MgCePt2P2 (P-3m1)

This crystal was built from MgLaNi2P2 (P-3m1) by replacing La by Ce, then replacing Ni by Pt.

We optimised the atoms and lattice with plane-wave r2SCAN in our DFT code, keeping the symmetry. We then ran RPA@r2SCAN (VASP) on the result. For comparison we relaxed it with the hybrid HSE06 (our DFT code) and PBEsol (GPAW).

Computing times, on virtual CPUs of a shared AMD EPYC server
Method | k-points | One run
r2SCAN (our DFT code) | 10×10×5 | 83 s on 1 CPU
r2SCAN (VASP) | 10×10×5 | not given
PBEsol (GPAW) | 10×10×5 | not given
r2SCAN+rVV10 (our DFT code) | 10×10×5 | 1.9 min on 2 CPUs
N12-SX (VASP) | 6×6×3 | not given
HSE06 (our DFT code) | 10×10×5 | 2.9 min on 8 CPUs
RPA@r2SCAN (VASP) | n/a | not given
One run is the wall time to compute the 6-atom cell from scratch, at fixed geometry with those k-points, plus any analysis of its bands, orbitals and charges, which differs between methods. The RPA's time for a cell covers about twenty starts of its program, on the primitive cell and several k-meshes, which count as one run.

The formation energy's elemental references include orthorhombic P. The RPA's numerical error is about 5 meV per atom in a crystal with a clear gap and 15 in one without, or at times three times that, so it doesn't resolve smaller differences. HSE06 tends to make a metal's bands too wide and its moments too large, so a GGA is often nearer to measurement. The density of states is a broadened average over interpolated bands, and can be 20% or more from the value at the Fermi level itself.

The crystal is trigonal, P-3m1 (No. 164), with a = 4.096 Å, c = 7.464 Å. Its sites are Mg 1b (0, 0, 1/2); P 2d (2/3, 1/3, 0.250); Pt 2d (1/3, 2/3, 0.280); Ce 1a (0, 0, 0).

Property | r2SCAN | HSE06 | PBEsol | RPA@r2SCAN
Formation energy (eV/atom) | −1.115 | −1.188 | −1.021 | −1.012
Volume per atom (Å³) | 18.07 | 17.59 | 17.62 | n/a
Density of states at E_F (states/eV per atom) | 1.20 | 0.22 | 1.54 | n/a

It has no band gap in r2SCAN, and the states at the Fermi level are mainly Ce f. It has none in HSE06 either. N12 in the program VASP disagrees on the density of states at E_F, giving 2.57 states/eV per atom.

At 0 K, the machine-learned potential PET-OMat-S finds no imaginary vibration in a supercell of 24 atoms.